Sc2Y3GaN6 (P4mm)

This crystal was built from Sc2In3GaN6 (P4mm; itself made from ScN by substitution) by replacing In by Y.

PBE: plane-wave DFT (VASP), gave the structure
SevenNet-0: machine-learned potential, relaxed for itself
SCAN: meta-GGA DFT (VASP), at the PBE geometry

Computing times, on virtual CPUs of a shared server
Method | k-points | One run
PBE (VASP) | 7×7×2 | 3.5 min on 1 CPU
SCAN (VASP) | 7×7×2 | 9.6 min on 1 CPU
SevenNet-0 | n/a | under 1 s on 1 CPU
One run is the wall time to compute the 12-atom cell from scratch, at fixed geometry with those k-points, plus any analysis of its bands, orbitals and charges, which differs between methods.

A machine-learned potential finds that this structure, once disturbed, distorts and gains at least 20 meV per atom.

The crystal is tetragonal, P4mm (No. 99), with a = 3.361 Å, c = 13.905 Å. Its sites are N 1a (0, 0, 0.8276), 1b (1/2, 1/2, 0.6554), 1a (0, 0, 0.5090), 1b (1/2, 1/2, 0.3454), 1a (0, 0, 0.1603), 1b (1/2, 1/2, 0.9966); Sc 1a (0, 0, 0.9974), 1a (0, 0, 0.6584); Ga 1b (1/2, 1/2, 0.5083); Y 1b (1/2, 1/2, 0.8279), 1a (0, 0, 0.3488), 1b (1/2, 1/2, 0.1650). Y has 6 N at 2.23 to 2.62 Å; Sc has 6 N at 2.08 to 2.38 Å; Ga has 6 N at 2.04 to 2.38 Å.

Method | Band gap (eV) | Formation energy (eV/atom) | Volume per atom (Å³)
PBE | 0.25 | −1.409 | 13.09
SevenNet-0 | n/a | −1.469 | 13.05
SCAN | 0.64 | n/a | n/a

The PBE gap is so narrow that the bands may be crossed or inverted.

At 0 K, SevenNet-0 finds it unstable, with imaginary vibration at the zone centre (down to 193i cm⁻¹).